Cubic Cd4WS3O16 from first principles

Cd4WS3O16 was derived from ZnTeO4 (F-43m; itself made from ZnSO4 by substitution) by replacing Te by W, then replacing Zn by Cd, then replacing 75% of the W by S in an ordered pattern.

We optimised the atoms and lattice with plane-wave PBEsol in VASP, keeping the symmetry. We then ran the hybrid PBE0 (VASP) on the result. For comparison we relaxed it with the machine-learned potential CHGNet 0.3.0+D3(BJ).

Computing times, on virtual CPUs of a shared server
Method | k-points | One run
PBEsol (VASP) | 2×2×2 | 2.7 min on 2 CPUs
PBE0 (VASP) | 1×1×1 | 2 min on 1 CPU
CHGNet 0.3.0+D3(BJ) | n/a | under 1 s on 1 CPU
One run is the wall time to compute the 24-atom cell from scratch, at fixed geometry with those k-points, plus any analysis of its bands, orbitals and charges, which differs between methods.

A machine-learned potential finds that this structure, once disturbed, distorts and gains at least 53 meV per atom. Spin-orbit coupling is left out of the properties listed below, though the crystal holds W. The formation energy's elemental references include the S8 molecule.

data_Cd4WS3O16
_symmetry_space_group_name_H-M 'P-43m'
_symmetry_Int_Tables_number 215
_cell_length_a 8.474
_cell_length_b 8.474
_cell_length_c 8.474
_cell_angle_alpha 90
_cell_angle_beta 90
_cell_angle_gamma 90
loop_
_atom_site_label
_atom_site_fract_x
_atom_site_fract_y
_atom_site_fract_z
O1 0.1001 0.3994 0.3994
O2 0.1211 0.1211 0.1211
Cd1 0.2648 0.2648 0.2648
S1 0 0.5 0.5
W1 0 0 0

Property | Method and value
Band gap (eV) | PBEsol gives 3.60, PBE0 gives 6.26
Formation energy (eV/atom) | PBEsol gives −1.442
Volume per atom (Å³) | PBEsol gives 25.35, CHGNet 0.3.0+D3(BJ) gives 25.81
Harmonic-mean electron mass (m_e) | PBEsol gives 0.756

In PBEsol the gap is direct in this ordered cell; the valence edge is mainly O p; the conduction edge is mainly Cd s and O s.

At 0 K, CHGNet 0.3.0+D3(BJ) finds it unstable, with imaginary vibration at the zone centre (down to 135i cm⁻¹).